Relaxed structures: Ca3Cu2Zn2P4

In Ca3Cu2Zn2P4, every Zn atom was replaced by Be, Cd or Hg. Each began in the structure of Ca3Cu2Zn2P4, and the atoms and the lattice relaxed within its symmetry.

Ca3Cu2Zn2P4 (P-3m1), relaxed in PBEsol (GPAW):
{"group": "P-3m1", "cell": {"a": 3.992, "c": 14.526}, "sites": [["Ca", "1a", 0, 0, 0], ["Ca", "2c", 0, 0, 0.2684], ["Cu", "2d", "1/3", "2/3", 0.1357], ["P", "2d", "1/3", "2/3", 0.3897], ["P", "2d", "1/3", "2/3", 0.8657], ["Zn", "2d", "1/3", "2/3", 0.5619]]}

Ca3Cu2Zn2P4 (P-3m1), relaxed in BEEF-vdW (VASP):
{"group": "P-3m1", "cell": {"a": 4.071, "c": 14.754}, "sites": [["Ca", "1a", 0, 0, 0], ["Ca", "2c", 0, 0, 0.2675], ["Cu", "2d", "1/3", "2/3", 0.1348], ["P", "2d", "1/3", "2/3", 0.3891], ["P", "2d", "1/3", "2/3", 0.8661], ["Zn", "2d", "1/3", "2/3", 0.5621]]}

Ca3Cu2Zn2P4 (P-3m1), relaxed in r2SCAN0 (VASP):
{"group": "P-3m1", "cell": {"a": 4.03, "c": 14.652}, "sites": [["Ca", "1a", 0, 0, 0], ["Ca", "2c", 0, 0, 0.2671], ["Cu", "2d", "1/3", "2/3", 0.1346], ["P", "2d", "1/3", "2/3", 0.39], ["P", "2d", "1/3", "2/3", 0.8661], ["Zn", "2d", "1/3", "2/3", 0.5618]]}

Ca3Cu2Zn2P4 (P-3m1), relaxed in vdW-DF2 (SIESTA):
{"group": "P-3m1", "cell": {"a": 4.156, "c": 14.995}, "sites": [["Ca", "1a", 0, 0, 0], ["Ca", "2c", 0, 0, 0.2674], ["Cu", "2d", "1/3", "2/3", 0.1345], ["P", "2d", "1/3", "2/3", 0.3872], ["P", "2d", "1/3", "2/3", 0.8662], ["Zn", "2d", "1/3", "2/3", 0.5623]]}

Ca3Cu2Be2P4 (P-3m1), relaxed in r2SCAN (VASP):
{"group": "P-3m1", "cell": {"a": 3.914, "c": 14.521}, "sites": [["Be", "2d", "1/3", "2/3", 0.5551], ["Ca", "1a", 0, 0, 0], ["Ca", "2c", 0, 0, 0.2769], ["Cu", "2d", "1/3", "2/3", 0.1392], ["P", "2d", "1/3", "2/3", 0.403], ["P", "2d", "1/3", "2/3", 0.8616]]}

Ca3Cu2Cd2P4 (P-3m1), relaxed in r2SCAN (VASP):
{"group": "P-3m1", "cell": {"a": 4.136, "c": 14.956}, "sites": [["Ca", "1a", 0, 0, 0], ["Ca", "2c", 0, 0, 0.2585], ["Cd", "2d", "1/3", "2/3", 0.5649], ["Cu", "2d", "1/3", "2/3", 0.1305], ["P", "2d", "1/3", "2/3", 0.3738], ["P", "2d", "1/3", "2/3", 0.8707]]}

Ca3Cu2Hg2P4 (P-3m1), relaxed in BEEF-vdW (VASP):
{"group": "P-3m1", "cell": {"a": 4.204, "c": 15.125}, "sites": [["Ca", "1a", 0, 0, 0], ["Ca", "2c", 0, 0, 0.2558], ["Cu", "2d", "1/3", "2/3", 0.1299], ["Hg", "2d", "1/3", "2/3", 0.5726], ["P", "2d", "1/3", "2/3", 0.3684], ["P", "2d", "1/3", "2/3", 0.872]]}

Ca3Cu2Hg2P4 (P-3m1), relaxed in r2SCAN (VASP):
{"group": "P-3m1", "cell": {"a": 4.148, "c": 15.003}, "sites": [["Ca", "1a", 0, 0, 0], ["Ca", "2c", 0, 0, 0.2567], ["Cu", "2d", "1/3", "2/3", 0.1301], ["Hg", "2d", "1/3", "2/3", 0.5745], ["P", "2d", "1/3", "2/3", 0.3717], ["P", "2d", "1/3", "2/3", 0.8715]]}

Ca3Cu2Hg2P4 (P-3m1), relaxed in r2SCAN0 (VASP):
{"group": "P-3m1", "cell": {"a": 4.149, "c": 14.924}, "sites": [["Ca", "1a", 0, 0, 0], ["Ca", "2c", 0, 0, 0.2567], ["Cu", "2d", "1/3", "2/3", 0.1302], ["Hg", "2d", "1/3", "2/3", 0.5752], ["P", "2d", "1/3", "2/3", 0.3734], ["P", "2d", "1/3", "2/3", 0.8712]]}

Ca3Cu2Hg2P4 (P-3m1), relaxed in vdW-DF2 (SIESTA):
{"group": "P-3m1", "cell": {"a": 4.29, "c": 15.401}, "sites": [["Ca", "1a", 0, 0, 0], ["Ca", "2c", 0, 0, 0.2558], ["Cu", "2d", "1/3", "2/3", 0.1295], ["Hg", "2d", "1/3", "2/3", 0.5727], ["P", "2d", "1/3", "2/3", 0.3659], ["P", "2d", "1/3", "2/3", 0.8723]]}

Ca3Cu2Cd2P4 (P-3m1), held on the lattice of Ca3Cu2Zn2P4, relaxed in PBEsol (GPAW):
{"group": "P-3m1", "cell": {"a": 3.993, "c": 14.524}, "sites": [["Ca", "1a", 0, 0, 0], ["Ca", "2c", 0, 0, 0.2588], ["Cd", "2d", "1/3", "2/3", 0.5632], ["Cu", "2d", "1/3", "2/3", 0.1314], ["P", "2d", "1/3", "2/3", 0.3711], ["P", "2d", "1/3", "2/3", 0.8708]]}

Ca3Cu2Cd2P4 (P-3m1), held on the lattice of Ca3Cu2Zn2P4, relaxed in r2SCAN (VASP):
{"group": "P-3m1", "cell": {"a": 4.017, "c": 14.693}, "sites": [["Ca", "1a", 0, 0, 0], ["Ca", "2c", 0, 0, 0.2579], ["Cd", "2d", "1/3", "2/3", 0.5636], ["Cu", "2d", "1/3", "2/3", 0.1305], ["P", "2d", "1/3", "2/3", 0.3713], ["P", "2d", "1/3", "2/3", 0.8711]]}
